Relaxed structures: CaCl2

Films of CaCl2 with (001) faces were cut to different thicknesses. Each has the bulk's composition, and bare surfaces. The in-plane lattice was held at the bulk's, and all atoms relaxed.

CaCl2 (Pnnm), relaxed in optB88-vdW (SIESTA):
{"group": "Pnnm", "cell": {"a": 6.147, "b": 6.506, "c": 4.162}, "sites": [["Ca", "2a", 0, 0, 0], ["Cl", "4g", 0.2425, 0.8462, 0.5]]}

The (001) surface of CaCl2 (Pnnm), 4.1 Å film, relaxed in r2SCAN (VASP):
6
Lattice="6.2353 0 0 0 6.4943 0 0 0 15.0597" pbc="T T F"
Cl 4.685 1.626 6.177
Cl 1.55 4.868 6.177
Ca 0 0 7.536
Ca 3.118 3.247 7.524
Cl 1.567 1.621 8.883
Cl 4.668 4.874 8.883

The (001) surface of CaCl2 (Pnnm), 4.1 Å film, relaxed in PBEsol (Quantum ESPRESSO):
6
Lattice="6.1759 0 0 0 6.4117 0 0 0 15.0597" pbc="T T F"
Cl 4.654 1.618 6.189
Cl 1.522 4.794 6.189
Ca 0 0 7.538
Ca 3.088 3.206 7.522
Cl 1.566 1.588 8.871
Cl 4.61 4.823 8.871

The (001) surface of CaCl2 (Pnnm), 4.1 Å film, relaxed in optB88-vdW (SIESTA):
6
Lattice="6.148 0 0 0 6.5049 0 0 0 15.0597" pbc="T T F"
Cl 4.611 1.622 6.147
Cl 1.538 4.883 6.147
Ca 0 0 7.535
Ca 3.074 3.252 7.525
Cl 1.537 1.631 8.913
Cl 4.612 4.874 8.913

The (001) surface of CaCl2 (Pnnm), 6.2 Å film, relaxed in r2SCAN (VASP):
9
Lattice="6.2353 0 0 0 6.4943 0 0 0 17.1193" pbc="T T F"
Cl 4.929 1.345 6.455
Cl 1.307 5.15 6.455
Ca 3.118 3.247 6.629
Ca 0 0 8.56
Cl 1.821 1.989 8.56
Cl 4.414 4.506 8.56
Ca 3.118 3.247 10.49
Cl 4.929 1.345 10.664
Cl 1.307 5.15 10.664

The (001) surface of CaCl2 (Pnnm), 6.2 Å film, relaxed in PBEsol (Quantum ESPRESSO):
9
Lattice="6.1759 0 0 0 6.4117 0 0 0 17.1193" pbc="T T F"
Cl 4.888 1.331 6.477
Cl 1.288 5.081 6.477
Ca 3.088 3.206 6.652
Ca 0 0 8.56
Cl 1.815 1.959 8.56
Cl 4.361 4.452 8.56
Ca 3.088 3.206 10.467
Cl 4.888 1.331 10.642
Cl 1.288 5.081 10.642

The (001) surface of CaCl2 (Pnnm), 6.2 Å film, relaxed in optB88-vdW (SIESTA):
9
Lattice="6.148 0 0 0 6.5049 0 0 0 17.1193" pbc="T T F"
Cl 4.772 1.246 6.427
Cl 1.376 5.259 6.427
Ca 3.074 3.252 6.623
Ca 0 0 8.56
Cl 1.631 2.162 8.56
Cl 4.517 4.343 8.56
Ca 3.074 3.252 10.496
Cl 4.772 1.246 10.692
Cl 1.376 5.259 10.692

The (001) surface of CaCl2 (Pnnm), 8.2 Å film, relaxed in r2SCAN (VASP):
12
Lattice="6.2353 0 0 0 6.4943 0 0 0 19.179" pbc="T T F"
Cl 4.875 1.357 6.32
Cl 1.36 5.137 6.32
Ca 3.118 3.247 6.855
Ca 0 0 8.236
Cl 1.774 2.024 8.756
Cl 4.461 4.47 8.756
Cl 4.892 1.223 10.423
Cl 1.344 5.271 10.423
Ca 3.118 3.247 10.943
Ca 0 0 12.324
Cl 1.757 1.89 12.859
Cl 4.478 4.604 12.859

The (001) surface of CaCl2 (Pnnm), 8.2 Å film, relaxed in PBEsol (Quantum ESPRESSO):
12
Lattice="6.1759 0 0 0 6.4117 0 0 0 19.179" pbc="T T F"
Cl 4.851 1.366 6.341
Cl 1.325 5.045 6.341
Ca 3.088 3.206 6.905
Ca 0 0 8.229
Cl 1.793 1.963 8.781
Cl 4.383 4.449 8.781
Cl 4.88 1.243 10.398
Cl 1.295 5.168 10.398
Ca 3.088 3.206 10.95
Ca 0 0 12.274
Cl 1.763 1.839 12.838
Cl 4.413 4.572 12.838

The (001) surface of CaCl2 (Pnnm), 8.2 Å film, relaxed in optB88-vdW (SIESTA):
12
Lattice="6.148 0 0 0 6.5049 0 0 0 19.179" pbc="T T F"
Cl 4.737 1.286 6.289
Cl 1.411 5.219 6.289
Ca 3.074 3.252 6.869
Ca 0 0 8.217
Cl 1.616 2.157 8.769
Cl 4.532 4.348 8.769
Cl 4.69 1.095 10.41
Cl 1.458 5.409 10.41
Ca 3.074 3.252 10.962
Ca 0 0 12.31
Cl 1.663 1.966 12.89
Cl 4.485 4.538 12.89

The (001) surface of CaCl2 (Pnnm), 10.3 Å film, relaxed in r2SCAN (VASP):
15
Lattice="6.2353 0 0 0 6.4943 0 0 0 21.2386" pbc="T T F"
Cl 4.836 1.274 6.388
Cl 1.399 5.22 6.388
Ca 3.118 3.247 6.684
Ca 0 0 8.407
Cl 1.696 2.115 8.595
Cl 4.539 4.379 8.595
Cl 4.875 1.118 10.619
Ca 3.118 3.247 10.619
Cl 1.36 5.376 10.619
Cl 1.696 2.115 12.644
Cl 4.539 4.379 12.644
Ca 0 0 12.832
Ca 3.118 3.247 14.554
Cl 4.836 1.274 14.85
Cl 1.399 5.22 14.85

The (001) surface of CaCl2 (Pnnm), 10.3 Å film, relaxed in PBEsol (Quantum ESPRESSO):
15
Lattice="6.1759 0 0 0 6.4117 0 0 0 21.2386" pbc="T T F"
Cl 4.806 1.269 6.426
Cl 1.37 5.142 6.426
Ca 3.088 3.206 6.728
Ca 0 0 8.424
Cl 1.696 2.078 8.615
Cl 4.479 4.333 8.615
Cl 4.85 1.114 10.619
Ca 3.088 3.206 10.619
Cl 1.326 5.298 10.619
Cl 1.696 2.078 12.623
Cl 4.479 4.333 12.623
Ca 0 0 12.815
Ca 3.088 3.206 14.51
Cl 4.806 1.269 14.813
Cl 1.37 5.142 14.813

The (001) surface of CaCl2 (Pnnm), 10.3 Å film, relaxed in optB88-vdW (SIESTA):
15
Lattice="6.148 0 0 0 6.5049 0 0 0 21.2386" pbc="T T F"
Cl 4.732 1.226 6.359
Cl 1.416 5.279 6.359
Ca 3.074 3.252 6.683
Ca 0 0 8.399
Cl 1.581 2.213 8.598
Cl 4.567 4.292 8.598
Cl 4.727 1.036 10.619
Ca 3.074 3.252 10.619
Cl 1.421 5.469 10.619
Cl 1.581 2.213 12.64
Cl 4.567 4.292 12.64
Ca 0 0 12.839
Ca 3.074 3.252 14.555
Cl 4.732 1.226 14.88
Cl 1.416 5.279 14.88
